Relaxed structures: TiTaCAl

A uniaxial stress strained TiTaCAl along [11-20]. Positive strain is tensile. The atoms and the rest of the lattice relaxed, so that the only stress is the imposed one.

TiTaCAl (R3m), -3% uniaxial strain along [11-20], relaxed in PBE (VASP):
{"group": "Cm", "cell": {"a": 5.351, "b": 2.975, "c": 7.279, "beta": 103.43}, "sites": [["Al", "2a", 0.2495, 0, 0.7484], ["C", "2a", 0.2527, 0.5, 0.2573], ["Ta", "2a", 0.0254, 0, 0.0748], ["Ti", "2a", 0.4723, 0, 0.4195]]}

TiTaCAl (R3m), -1.5% uniaxial strain along [11-20], relaxed in PBE (VASP):
{"group": "Cm", "cell": {"a": 5.33, "b": 3.021, "c": 7.269, "beta": 103.8}, "sites": [["Al", "2a", 0.2495, 0, 0.7484], ["C", "2a", 0.2525, 0.5, 0.2571], ["Ta", "2a", 0.0252, 0, 0.0751], ["Ti", "2a", 0.4728, 0, 0.4194]]}

TiTaCAl (R3m), +1.5% uniaxial strain along [11-20], relaxed in PBE (VASP):
{"group": "Cm", "cell": {"a": 5.294, "b": 3.113, "c": 7.239, "beta": 104.49}, "sites": [["Al", "2a", 0.2495, 0, 0.7487], ["C", "2a", 0.252, 0.5, 0.2565], ["Ta", "2a", 0.0248, 0, 0.0755], ["Ti", "2a", 0.4736, 0, 0.4192]]}

TiTaCAl (R3m), +3% uniaxial strain along [11-20], relaxed in PBE (VASP):
{"group": "Cm", "cell": {"a": 5.275, "b": 3.159, "c": 7.224, "beta": 104.86}, "sites": [["Al", "2a", 0.2495, 0, 0.7488], ["C", "2a", 0.2518, 0.5, 0.2563], ["Ta", "2a", 0.0246, 0, 0.0758], ["Ti", "2a", 0.4741, 0, 0.4191]]}

TiTaCAl (R3m), +3% uniaxial strain along [11-20], other dimensions held, relaxed in PBE (VASP):
{"group": "Cm", "cell": {"a": 5.312, "b": 3.159, "c": 7.254, "beta": 104.13}, "sites": [["Al", "2a", 0.2497, 0.5, 0.2505], ["C", "2a", 0.2486, 0, 0.7441], ["Ta", "2a", 0.4733, 0.5, 0.9234], ["Ti", "2a", 0.0284, 0.5, 0.582]]}
